Relaxed structures: Ga3Al2P2As3

In Ga3Al2P2As3, one Ga atom in 9 (next to 3 As and 1 P) was replaced by Fe, Cd or Sn. All runs used one cell of 30 atoms, in which the atoms and the lattice relaxed.

Ga3Al2P2As3 (C2), relaxed in HSE06:
{"group": "C2", "cell": {"a": 12.508, "b": 5.597, "c": 8.845, "beta": 134.96}, "sites": [["Al", "4c", 0.107, 0.3003, 0.8089], ["As", "2b", 0, 0.5493, 0.5], ["As", "4c", 0.0977, 0.0502, 0.2964], ["Ga", "2a", 0, 0.7853, 0], ["Ga", "4c", 0.2023, 0.8072, 0.6064], ["P", "4c", 0.1997, 0.5499, 0.098]]}

Fe substituting for Ga (next to 3 As and 1 P) in Ga3Al2P2As3 (C2), 1 in 9, spin-polarized, relaxed in r2SCAN:
30
Lattice="-6.237 0.0031 6.2455 6.2408 0.0003 6.2493 -6.2407 8.3818 0.0004" pbc="T T T"
P -4.361 5.868 0.613
As -0.633 0.257 1.871
Ga -4.976 4.512 2.46
As -3.116 3.071 3.122
Ga -1.256 4.51 3.789
Fe -7.505 7.317 3.808
As 0.632 3.074 4.395
As -5.635 5.877 4.384
Al -3.709 1.678 5.053
Al -3.722 7.261 5.05
P -1.874 0.282 5.629
P -1.88 5.867 5.633
Ga 0.004 1.598 6.25
Ga -6.236 4.391 6.244
Ga -0.001 7.183 6.248
P 1.882 0.279 6.861
P -4.362 3.074 6.86
Al 3.722 1.673 7.444
Al -2.528 4.474 7.444
Al -8.765 7.275 7.44
As -0.625 3.077 8.102
As -6.867 5.868 8.097
Ga -4.983 1.716 8.704
Ga -4.979 7.304 8.705
As -3.119 0.281 9.372
As -3.096 5.883 9.37
Ga -1.255 1.718 10.035
As 0.632 0.28 10.641
Al -3.705 4.481 11.294
P -1.874 3.076 11.879

Fe substituting for Ga (next to 3 As and 1 P) in Ga3Al2P2As3 (C2), 1 in 9, spin-polarized, relaxed in PBEsol:
30
Lattice="-6.2189 0.0022 6.2266 6.2244 0.0004 6.2321 -6.2228 8.3611 -0.001" pbc="T T T"
P -4.353 5.856 0.611
As -0.64 0.231 1.901
Ga -4.962 4.507 2.456
As -3.106 3.065 3.114
Ga -1.251 4.5 3.78
Fe -7.487 7.303 3.804
As 0.632 3.065 4.382
As -5.655 5.883 4.36
Al -3.688 1.667 5.041
Al -3.719 7.238 5.032
P -1.852 0.263 5.583
P -1.877 5.853 5.616
Ga 0.003 1.587 6.23
Ga -6.213 4.379 6.217
Ga -0.006 7.167 6.236
P 1.877 0.277 6.842
P -4.351 3.063 6.839
Al 3.719 1.663 7.423
Al -2.525 4.465 7.427
Al -8.736 7.259 7.404
As -0.62 3.07 8.077
As -6.842 5.85 8.07
Ga -4.976 1.708 8.674
Ga -4.958 7.283 8.681
As -3.11 0.282 9.34
As -3.055 5.894 9.352
Ga -1.251 1.715 10.006
As 0.63 0.277 10.614
Al -3.688 4.475 11.258
P -1.863 3.068 11.845

Fe substituting for Ga (next to 3 As and 1 P) in Ga3Al2P2As3 (C2), 1 in 9, spin-polarized, relaxed in HSE06:
30
Lattice="-6.2488 0.0051 6.2596 6.2516 0.0006 6.2624 -6.2532 8.3986 0.0024" pbc="T T T"
P -4.366 5.879 0.613
As -0.633 0.266 1.863
Ga -4.984 4.52 2.464
As -3.122 3.073 3.129
Ga -1.261 4.521 3.798
Fe -7.52 7.335 3.819
As 0.633 3.083 4.406
As -5.635 5.885 4.398
Al -3.719 1.686 5.067
Al -3.726 7.277 5.067
P -1.887 5.879 5.647
P -1.886 0.29 5.653
Ga 0.004 1.604 6.265
Ga -6.251 4.401 6.262
Ga -0.001 7.195 6.26
P 1.887 0.281 6.873
P -4.369 3.082 6.875
Al 3.725 1.678 7.458
Al -2.533 4.481 7.456
Al -8.785 7.29 7.461
As -0.629 3.086 8.12
As -6.883 5.885 8.116
Ga -4.989 1.724 8.725
Ga -4.988 7.324 8.725
As -3.125 0.28 9.395
As -3.109 5.885 9.388
Ga -1.26 1.724 10.058
As 0.634 0.285 10.664
Al -3.712 4.49 11.323
P -1.882 3.084 11.908

Cd substituting for Ga (next to 3 As and 1 P) in Ga3Al2P2As3 (C2), 1 in 9, relaxed in r2SCAN:
30
Lattice="-6.2702 0.0154 6.2923 6.2794 -0.002 6.3015 -6.2866 8.3954 0.0044" pbc="T T T"
P -4.388 5.873 0.619
As -0.597 0.323 1.757
Ga -4.977 4.519 2.497
As -3.111 3.056 3.133
Ga -1.264 4.518 3.818
Cd -7.557 7.339 3.854
As 0.614 3.058 4.436
As -5.547 5.817 4.466
Al -3.743 1.701 5.097
Al -3.717 7.26 5.132
P -1.854 5.875 5.685
P -1.933 0.372 5.803
Ga -0.011 1.619 6.335
Ga -6.272 4.401 6.307
Ga 0.026 7.203 6.273
P 1.887 0.289 6.914
P -4.396 3.082 6.917
Al 3.754 1.683 7.473
Al -2.544 4.474 7.491
Al -8.852 7.318 7.54
As -6.949 5.889 8.15
As -0.613 3.11 8.192
Ga -5.042 7.312 8.747
Ga -5.002 1.73 8.773
As -3.246 5.818 9.388
As -3.144 0.291 9.49
Ga -1.257 1.73 10.116
As 0.652 0.284 10.683
Al -3.75 4.496 11.373
P -1.89 3.11 11.95

Cd substituting for Ga (next to 3 As and 1 P) in Ga3Al2P2As3 (C2), 1 in 9, relaxed in PBEsol:
30
Lattice="-6.2593 0.014 6.281 6.2687 -0.0016 6.2904 -6.2746 8.3739 0.0036" pbc="T T T"
P -4.382 5.857 0.618
As -0.596 0.312 1.766
Ga -4.967 4.51 2.492
As -3.105 3.051 3.127
Ga -1.261 4.509 3.811
Cd -7.547 7.321 3.85
As 0.612 3.049 4.428
As -5.548 5.807 4.456
Al -3.735 1.695 5.089
Al -3.709 7.24 5.127
P -1.847 5.861 5.674
P -1.925 0.365 5.785
Ga -0.01 1.612 6.322
Ga -6.26 4.386 6.294
Ga 0.028 7.183 6.263
P 1.882 0.29 6.904
P -4.39 3.073 6.905
Al 3.749 1.677 7.457
Al -2.54 4.462 7.474
Al -8.838 7.298 7.524
As -6.935 5.872 8.133
As -0.61 3.1 8.177
Ga -5.033 7.293 8.728
Ga -4.994 1.725 8.755
As -3.231 5.812 9.373
As -3.139 0.292 9.474
Ga -1.254 1.726 10.099
As 0.65 0.28 10.665
Al -3.741 4.484 11.352
P -1.883 3.102 11.927

Cd substituting for Ga (next to 3 As and 1 P) in Ga3Al2P2As3 (C2), 1 in 9, relaxed in HSE06:
30
Lattice="-6.2693 0.0136 6.2874 6.2793 0.0009 6.2974 -6.2828 8.4413 0.0046" pbc="T T T"
P -4.382 5.903 0.617
As -0.597 0.333 1.756
Ga -4.971 4.542 2.496
As -3.11 3.068 3.132
Ga -1.265 4.545 3.816
Cd -7.557 7.378 3.85
As 0.616 3.078 4.436
As -5.547 5.853 4.461
Al -3.741 1.709 5.099
Al -3.715 7.302 5.129
P -1.859 5.909 5.684
P -1.934 0.377 5.798
Ga -0.012 1.628 6.331
Ga -6.267 4.423 6.3
Ga 0.027 7.239 6.275
P 1.891 0.293 6.909
P -4.39 3.101 6.909
Al 3.755 1.695 7.465
Al -2.547 4.498 7.485
Al -8.847 7.354 7.526
As -6.944 5.923 8.143
As -0.612 3.131 8.186
Ga -5.031 7.352 8.743
Ga -4.998 1.741 8.764
As -3.237 5.846 9.385
As -3.143 0.289 9.479
Ga -1.257 1.74 10.11
As 0.653 0.288 10.683
Al -3.748 4.518 11.365
P -1.891 3.13 11.943

Sn substituting for Ga (next to 3 As and 1 P) in Ga3Al2P2As3 (C2), 1 in 9, relaxed in r2SCAN:
30
Lattice="-6.2653 0.0119 6.3103 6.2663 -0.035 6.3114 -6.2974 8.4541 -0.016" pbc="T T T"
P -4.403 5.901 0.615
As -0.595 0.375 1.685
Ga -4.985 4.506 2.461
As -3.123 3.064 3.138
Ga -1.276 4.531 3.812
Sn -7.502 7.404 3.813
As 0.603 3.068 4.434
As -5.522 5.785 4.484
Al -3.772 1.723 5.11
Al -3.712 7.312 5.124
P -1.89 5.885 5.678
P -1.966 0.366 5.837
Ga 0.007 7.188 6.24
Ga -0.005 1.624 6.333
Ga -6.289 4.398 6.354
P 1.869 0.264 6.916
P -4.391 3.101 6.941
Al 3.703 1.685 7.465
Al -2.541 4.488 7.487
Al -8.861 7.322 7.556
As -0.649 3.082 8.197
As -6.943 5.915 8.171
Ga -4.971 1.744 8.794
Ga -5.061 7.381 8.752
As -3.262 5.84 9.417
As -3.149 0.264 9.502
Ga -1.274 1.708 10.144
As 0.629 0.26 10.728
Al -3.759 4.485 11.414
P -1.911 3.095 11.973

Sn substituting for Ga (next to 3 As and 1 P) in Ga3Al2P2As3 (C2), 1 in 9, relaxed in PBEsol:
30
Lattice="-6.2504 0.0081 6.2783 6.2654 -0.0111 6.2934 -6.2708 8.433 -0.0095" pbc="T T T"
P -4.381 5.893 0.615
As -0.582 0.366 1.71
Ga -4.972 4.506 2.446
As -3.11 3.075 3.133
Ga -1.264 4.537 3.807
Sn -7.51 7.354 3.797
As 0.615 3.08 4.425
As -5.498 5.797 4.465
Al -3.753 1.716 5.085
Al -3.684 7.32 5.111
P -1.867 5.891 5.66
P -1.929 0.37 5.794
Ga 0.025 7.185 6.238
Ga 0.016 1.632 6.31
Ga -6.269 4.392 6.324
P 1.882 0.285 6.9
P -4.376 3.095 6.906
Al -2.527 4.48 7.445
Al 3.709 1.703 7.456
Al -8.823 7.307 7.516
As -6.909 5.906 8.137
As -0.627 3.094 8.165
Ga -5.04 7.377 8.724
Ga -4.95 1.751 8.763
As -3.258 5.821 9.375
As -3.121 0.284 9.451
Ga -1.251 1.723 10.104
As 0.642 0.277 10.695
Al -3.73 4.48 11.384
P -1.877 3.1 11.932
